Relaxed structures: SnSSe

Sheets with different numbers of (100) layers were taken from layered SnSSe, stacked as in the bulk. Indices refer to the conventional cell of the ordered crystal (Pm). On the hexagonal axes of the simpler crystal in which S and Se aren't told apart, (100) is of the type {0001}. Each sheet stands free in vacuum, and its atoms and in-plane lattice relaxed.

SnSSe (Pm), relaxed in r2SCAN+D3(BJ) (VASP):
{"group": "Pm", "cell": {"a": 6.115, "b": 3.745, "c": 12.947, "beta": 90.11}, "sites": [["S", "1a", 0.2332, 0, 0.8343], ["S", "1a", 0.2384, 0, 0.3342], ["S", "1a", 0.7673, 0, 0.1692], ["S", "1b", 0.7623, 0.5, 0.4127], ["Se", "1a", 0.7387, 0, 0.6643], ["Se", "1b", 0.258, 0.5, 0.5819], ["Se", "1b", 0.2634, 0.5, 0.0842], ["Se", "1b", 0.7386, 0.5, 0.9189], ["Sn", "1a", 0.9971, 0, 0.496], ["Sn", "1a", 0.9997, 0, 0.002], ["Sn", "1b", 0.0002, 0.5, 0.7505], ["Sn", "1b", 0.003, 0.5, 0.2515]]}

SnSSe (Pm), relaxed in PBE+D3(BJ) (VASP):
{"group": "Pm", "cell": {"a": 5.926, "b": 3.757, "c": 12.988, "beta": 90.09}, "sites": [["S", "1a", 0.2455, 0, 0.8346], ["S", "1a", 0.2473, 0, 0.3346], ["S", "1a", 0.7569, 0, 0.1693], ["S", "1b", 0.7498, 0.5, 0.4123], ["Se", "1a", 0.7276, 0, 0.6653], ["Se", "1b", 0.2688, 0.5, 0.5808], ["Se", "1b", 0.2755, 0.5, 0.0846], ["Se", "1b", 0.7285, 0.5, 0.9184], ["Sn", "1a", 0.0002, 0, 0.0021], ["Sn", "1a", 0.9939, 0, 0.4959], ["Sn", "1b", 0.0027, 0.5, 0.2517], ["Sn", "1b", 0.0033, 0.5, 0.7504]]}

A sheet of SnSSe (Pm), 1 layer, relaxed in r2SCAN+D3(BJ) (VASP):
12
Lattice="12.9275 0 0 0 3.7431 0 0 0 16.2411" pbc="T T F"
Se 1.057 1.872 6.508
Se 7.56 1.872 6.542
S 4.318 0 6.637
S 10.773 0 6.749
Sn 0.022 0 8.144
Sn 6.419 0 8.114
Sn 3.246 1.872 8.077
Sn 9.704 1.872 8.184
S 2.2 0 9.53
S 5.339 1.872 9.544
Se 8.559 0 9.761
Se 11.904 1.872 9.765

A sheet of SnSSe (Pm), 1 layer, relaxed in PBE+D3(BJ) (VASP):
12
Lattice="12.9446 0 0 0 3.7494 0 0 0 16.2411" pbc="T T F"
Se 1.056 1.875 6.482
Se 7.571 1.875 6.522
S 4.327 0 6.617
S 10.786 0 6.73
Sn 0.022 0 8.142
Sn 6.429 0 8.118
Sn 3.25 1.875 8.072
Sn 9.717 1.875 8.187
S 2.203 0 9.546
S 5.343 1.875 9.564
Se 8.57 0 9.788
Se 11.921 1.875 9.789

A sheet of SnSSe (Pm), 2 layers, relaxed in r2SCAN+D3(BJ) (VASP):
24
Lattice="12.9351 0 0 0 3.7446 0 0 0 22.1587" pbc="T T F"
Se 1.063 1.872 6.414
Se 7.531 1.872 6.42
S 4.306 0 6.556
S 10.785 0 6.6
Sn 0.011 0 8.034
Sn 6.414 0 8.016
Sn 3.242 1.872 8
Sn 9.7 1.872 8.021
S 2.185 0 9.445
S 5.342 1.872 9.457
Se 8.579 0 9.615
Se 11.876 1.872 9.634
Se 1.086 1.872 12.534
Se 7.562 1.872 12.587
S 4.34 0 12.672
S 10.792 0 12.766
Sn 3.266 1.872 14.108
Sn 0.041 0 14.162
Sn 6.431 0 14.162
Sn 9.723 1.872 14.204
S 2.213 0 15.559
S 5.35 1.872 15.589
Se 8.588 0 15.789
Se 11.926 1.872 15.779

A sheet of SnSSe (Pm), 2 layers, relaxed in PBE+D3(BJ) (VASP):
24
Lattice="12.9617 0 0 0 3.7537 0 0 0 22.1587" pbc="T T F"
Se 1.064 1.877 6.491
Se 7.54 1.877 6.486
S 4.316 0 6.634
S 10.816 0 6.663
Sn 0.01 0 8.134
Sn 6.429 0 8.112
Sn 3.25 1.877 8.096
Sn 9.72 1.877 8.095
S 2.193 0 9.56
S 5.354 1.877 9.57
Se 8.605 0 9.72
Se 11.89 1.877 9.747
Se 1.094 1.877 12.417
Se 7.569 1.877 12.477
S 4.351 0 12.57
S 10.813 0 12.648
Sn 3.273 1.877 14.021
Sn 0.043 0 14.064
Sn 6.443 0 14.081
Sn 9.741 1.877 14.105
S 2.213 0 15.487
S 5.358 1.877 15.525
Se 8.611 0 15.719
Se 11.948 1.877 15.701
